Ti2CuAl8 (P4/mmm)

This crystal was built from Ti2PdAl8 (P4/mmm) by replacing Pd by Cu.

We optimised the atoms and lattice with plane-wave r2SCAN in our DFT code, keeping the symmetry. We then ran the hybrid HSE06 (our DFT code) on the result. For comparison we relaxed it with PBEsol (our DFT code).

Computing times, on virtual CPUs of a shared AMD EPYC server
Method | k-points | One run
r2SCAN (our DFT code) | 8×8×3 | 29 s on 1 CPU
PBEsol (our DFT code) | 8×8×3 | 23 s on 1 CPU
SCAN (VASP) | 8×8×3 | not given
HSE06 (our DFT code) | 8×8×3 | 46 s on 4 CPUs
One run is the wall time to compute the 11-atom cell from scratch, at fixed geometry with those k-points, plus any analysis of its bands, orbitals and charges, which differs between methods.

The resistivity is only the part that phonons cause in a perfect, ordered crystal, by the Boltzmann equation with harmonic phonons and no thermal expansion. In tests, half of 74 compounds measured 1.1 to 2 times r2SCAN's value, or 1.2 to 2.1 times PBEsol's, in part from their defects. A quarter measured more, carbides often several times as much, and a few about a third less than was computed. The mean over directions is the inverse of the mean conductivity, and is near a polycrystal's value. HSE06 tends to make a metal's bands too wide and its moments too large, so a GGA is often nearer to measurement. The density of states is a broadened average over interpolated bands, and can be 20% or more from the value at the Fermi level itself.

{"space_group": "P4/mmm (No. 123)", "abc_angstrom": [4.026, 4.026, 10.573], "angles": [90, 90, 90], "sites": [["Al", "2e", 0, 0.5, 0.5], ["Al", "2h", 0.5, 0.5, 0.3114], ["Al", "4i", 0, 0.5, 0.1326], ["Ti", "2g", 0, 0, 0.3206], ["Cu", "1a", 0, 0, 0]]}

At 0 K, r2SCAN finds no imaginary vibration in a supercell of 198 atoms.

Property | r2SCAN | HSE06 | PBEsol
Formation energy (eV/atom) | −0.312 | n/a | −0.284
Volume per atom (Å³) | 15.58 | n/a | 15.49
Resistivity from phonons at 300 K (mean over directions), in μΩ cm | 28.6 | n/a | 28.1
Bulk modulus (GPa) | n/a | n/a | 109
Density of states within 0.4 eV of E_F (states/eV per atom) | 0.46 | 0.38 | 0.50

It has no band gap in r2SCAN. It has none in HSE06 either.